Relaxed structures: ZrS2

One point defect at a time was put into strained ZrS2: S vacancy; S-on-Zr antisite; Cu interstitial. The perfect cell has 27 atoms. Its lattice was held, and the atoms relaxed.

ZrS2 (P-3m1), under -4.5% of biaxial strain in the (0001) plane, relaxed in PBE+D3(BJ) (GPAW):
{"group": "P-3m1", "cell": {"a": 3.47, "c": 5.781}, "sites": [["S", "2d", "1/3", "2/3", 0.2651], ["Zr", "1a", 0, 0, 0]]}

A neutral S vacancy in ZrS2 (P-3m1), under -4.5% of biaxial strain in the (0001) plane, 27-atom cell, spin-polarized, relaxed in PBE+D3(BJ) (GPAW):
{"group": "R3m", "cell": {"a": 10.41, "c": 17.343}, "sites": [["S", "3a", 0, 0, 0.3558], ["S", "3a", 0, 0, 0.6808], ["S", "9b", 0.1042, 0.2084, 0.8664], ["S", "9b", 0.1062, 0.5531, 0.1971], ["S", "9b", 0.1107, 0.2215, 0.2019], ["S", "18c", 0.0139, 0.345, 0.6895], ["Zr", "9b", 0.2135, 0.427, 0.7898], ["Zr", "9b", 0.2216, 0.4431, 0.4349], ["Zr", "9b", 0.2218, 0.1109, 0.4444]]}

A neutral S-on-Zr antisite in ZrS2 (P-3m1), under -4.5% of biaxial strain in the (0001) plane, 27-atom cell, relaxed in PBE+D3(BJ) (GPAW):
{"group": "R3m", "cell": {"a": 10.41, "c": 17.343}, "sites": [["S", "3a", 0, 0, 0.9647], ["S", "9b", 0.1064, 0.2128, 0.9083], ["S", "9b", 0.1064, 0.5532, 0.9131], ["S", "9b", 0.1077, 0.5539, 0.2459], ["S", "9b", 0.2136, 0.1068, 0.0846], ["S", "9b", 0.2183, 0.1091, 0.7556], ["S", "9b", 0.2201, 0.11, 0.422], ["Zr", "3a", 0, 0, 0.3295], ["Zr", "3a", 0, 0, 0.6628], ["Zr", "18c", 0.0001, 0.3365, 0.3388]]}

A neutral Cu interstitial in ZrS2 (P-3m1), under -4.5% of biaxial strain in the (0001) plane, 27-atom cell, relaxed in PBE+D3(BJ) (GPAW):
{"group": "R-3m", "cell": {"a": 10.41, "c": 17.343}, "sites": [["Cu", "3a", 0, 0, 0], ["S", "18h", 0.1082, 0.5541, 0.4096], ["S", "18h", 0.1105, 0.5552, 0.0782], ["S", "18h", 0.1108, 0.2215, 0.0788], ["Zr", "3b", 0, 0, 0.5], ["Zr", "6c", 0, 0, 0.1735], ["Zr", "18g", 0, 0.3337, 0.5]]}
